Computed properties of CdHgZnTe3 (P1)

This crystal was derived from Cd2ZnTe3 (Imm2; itself made from CdTe by substitution) by rearranging the Zn and Cd atoms into a pattern of space group Cc, then replacing 50% of the Cd by Hg in an ordered pattern.

How was it computed?
Structure relaxed by PBEsol in our DFT code. Also run on that structure: the hybrid HSE06 (VASP). Relaxed separately: the machine-learned potential PET-MAD-S 1.6.

Computing times, on virtual CPUs of a shared Intel Xeon (Granite Rapids) server
Method | k-points | One run
PBEsol (our DFT code) | 4×4×3 | 3.8 min on 2 CPUs
mBJ (VASP) | 4×4×3 | not given
HSE06 (VASP) | 2×2×2 | not given
PET-MAD-S 1.6 | n/a | under 1 s on 1 CPU
One run is the wall time to compute the 12-atom cell from scratch, at fixed geometry with those k-points, plus any analysis of its bands, orbitals and charges, which differs between methods.

Spin-orbit coupling is left out of the properties listed below, though the crystal holds Hg and Te.

What does the calculation predict?
Method | Band gap (eV) | Formation energy (eV/atom) | Volume per atom (Å³) | Bulk modulus (GPa)
PBEsol | 0.29 | −0.304 | 31.98 | n/a
HSE06 | 1.18 | n/a | n/a | n/a
PET-MAD-S 1.6 | n/a | −0.461 | 32.86 | 41

The PBEsol gap is so narrow that the bands may be crossed or inverted.

What is known of its stability?
At 0 K, PET-MAD-S 1.6 finds no imaginary vibration at the zone centre.

Where are the atoms?
The crystal is triclinic (P1). Its primitive cell in extended XYZ format, in Å:
12
Lattice="-3.1678 -2.2395 -6.7463 -3.168 -2.2542 6.7416 -6.3334 4.4903 0.0048" pbc="T T T"
Zn -6.337 -0.003 -6.699
Zn -9.496 2.243 -4.539
Cd -3.175 -2.25 -0.017
Cd -6.326 0.006 -2.304
Hg -6.351 -0.011 2.259
Hg -3.163 -2.244 4.556
Te -4.727 -0.111 -4.611
Te -7.873 2.354 2.261
Te -4.835 0.009 4.629
Te -7.999 2.248 -2.376
Te -11.051 -0.109 0.12
Te -4.7 0.101 -0.02

Zn has 4 Te at 2.63 to 2.65 Å; Cd has 4 Te at 2.80 to 2.81 Å; Hg has 4 Te at 2.81 to 2.82 Å.